Relaxed structures: TaNbSe8

Biaxial strain was applied to TaNbSe8 in the (001) plane. Positive strain is tensile. The atoms and the rest of the lattice relaxed, so that the only stress is the imposed one.

TaNbSe8 (P422), +0.8% biaxial strain in the (001) plane, relaxed in PBE (Quantum ESPRESSO):
{"group": "P422", "cell": {"a": 6.04, "c": 6.467}, "sites": [["Nb", "1a", 0, 0, 0], ["Se", "8p", 0.1327, 0.3314, 0.7494], ["Ta", "1b", 0, 0, 0.5]]}

TaNbSe8 (P422), +1.6% biaxial strain in the (001) plane, relaxed in PBE (Quantum ESPRESSO):
{"group": "P422", "cell": {"a": 6.088, "c": 6.457}, "sites": [["Nb", "1a", 0, 0, 0], ["Se", "8p", 0.1308, 0.3301, 0.7494], ["Ta", "1b", 0, 0, 0.5]]}

TaNbSe8 (P422), +2.4% biaxial strain in the (001) plane, relaxed in PBE (Quantum ESPRESSO):
{"group": "P422", "cell": {"a": 6.136, "c": 6.448}, "sites": [["Nb", "1a", 0, 0, 0], ["Se", "8p", 0.1289, 0.3287, 0.7494], ["Ta", "1b", 0, 0, 0.5]]}

TaNbSe8 (P422), +2.4% biaxial strain in the (001) plane, other dimensions held, relaxed in PBE (Quantum ESPRESSO):
{"group": "P422", "cell": {"a": 6.136, "c": 6.478}, "sites": [["Nb", "1a", 0, 0, 0], ["Se", "8p", 0.1287, 0.3282, 0.7493], ["Ta", "1b", 0, 0, 0.5]]}
